Relaxed structures: NiSi

A uniaxial stress strained NiSi along [111]. Positive strain is tensile. The atoms and the rest of the lattice relaxed, so that the only stress is the imposed one.

NiSi (P213), +1.2% uniaxial strain along [111], relaxed in PBEsol (VASP):
{"group": "R3", "cell": {"a": 6.295, "c": 7.833}, "sites": [["Ni", "3a", 0, 0, 0.8512], ["Ni", "9b", 0.1004, 0.6986, 0.0499], ["Si", "3a", 0, 0, 0.1529], ["Si", "9b", 0.0384, 0.2684, 0.6154]]}

NiSi (P213), +2.4% uniaxial strain along [111], relaxed in PBEsol (VASP):
{"group": "R3", "cell": {"a": 6.271, "c": 7.926}, "sites": [["Ni", "3a", 0, 0, 0.8513], ["Ni", "9b", 0.1011, 0.6985, 0.0501], ["Si", "3a", 0, 0, 0.1524], ["Si", "9b", 0.0387, 0.268, 0.6153]]}

NiSi (P213), +3.6% uniaxial strain along [111], relaxed in PBEsol (VASP):
{"group": "R3", "cell": {"a": 6.248, "c": 8.019}, "sites": [["Ni", "3a", 0, 0, 0.8513], ["Ni", "9b", 0.1018, 0.6984, 0.0504], ["Si", "3a", 0, 0, 0.1519], ["Si", "9b", 0.0391, 0.2677, 0.6152]]}

NiSi (P213), +3.6% uniaxial strain along [111], other dimensions held, relaxed in PBEsol (VASP):
{"group": "R3", "cell": {"a": 6.32, "c": 8.019}, "sites": [["Ni", "3a", 0, 0, 0.8518], ["Ni", "9b", 0.1008, 0.6975, 0.05], ["Si", "3a", 0, 0, 0.1524], ["Si", "9b", 0.0392, 0.2682, 0.6152]]}
